Hexagonal Eu2NiGa3 from first principles

The starting structure is that of Eu2IrGa3 (P63/mmc), with Ir replaced by Ni.

Method
VASP relaxed the atoms and the lattice in PBE+U, with PBE PAW potentials (Ni_pv, Ga_d, Eu), a 520 eV cutoff, Gaussian smearing of 0.1 eV, U = 6 eV on Eu f and 6×6×3 k-points along the computed cell's own vectors. The spins are collinear and spin–orbit coupling is left out, so no moment has an orbital part. An atom's moment is the part within a sphere round it, so the atoms' moments needn't add up to the cell's. In a test, a search of spin orders like the one below ended with antiparallel spins for three in four known antiferromagnets, and with parallel ones for seven in eight ferromagnets.

Computing times, on virtual CPUs of a shared server
Method | k-points | Work | Runs | Total CPU time
PBE+U (VASP) | 6×6×3 | 1 cell of 12 atoms, relaxed | 5 | 6.1 h
A total includes any relaxation, mostly from another method's geometry, and further runs for band edges, spin states, other properties or references, whose cells and meshes can differ.

The PBE+U formation energy is against the pure elements, each relaxed by the same method, and has no fitted corrections. In a test on known compounds, such values lay typically 0.05 eV per atom from measured enthalpies, and over 0.18 in one case of ten. It doesn't show whether the crystal is stable against other compounds.

Results
Net spin moment of the 12-atom cell: PBE+U gives 28.38 μB
Formation energy: PBE+U gives −0.421 eV/atom
Volume: PBE+U gives 20.73 Å³ per atom

In PBE+U the state given has parallel spins, and no gap or one of under 0.1 eV. Its spins started with sizes of 1.5 μB on Ni and 7 μB on Eu. The crystal was first relaxed from a start with the spin of Eu opposed to those of the 3d metals, and two other patterns of signs were then tried at that geometry. The first state is the one given. The nearest other had antiparallel spins that cancel, and lay 6 meV per atom of Eu above it. So small a difference leaves the true order open. The relaxation kept the symmetry of the atoms and their starting spins. Any distortions of under 0.02 Å were then averaged out.

Structure
The crystal is hexagonal (P63/mmc). Its 12-atom cell in POSCAR format:
Eu2NiGa3
1.0
5.7925 0 0
-2.8963 5.0165 0
0 0 8.5605
Ni Ga Eu
2 6 4
Direct
0 0 0
0 0 0.5
0.8457 0.6915 0.25
0.8457 0.1543 0.25
0.1543 0.8457 0.75
0.3085 0.1543 0.25
0.6915 0.8457 0.75
0.1543 0.3085 0.75
0.3333 0.6667 0.4471
0.6667 0.3333 0.9471
0.3333 0.6667 0.0529
0.6667 0.3333 0.5529

Spin moments in μB, in the same order of atoms:
PBE+U: −0.07 −0.07 −0.01 −0.01 −0.01 −0.01 −0.01 −0.01 6.74 6.74 6.74 6.74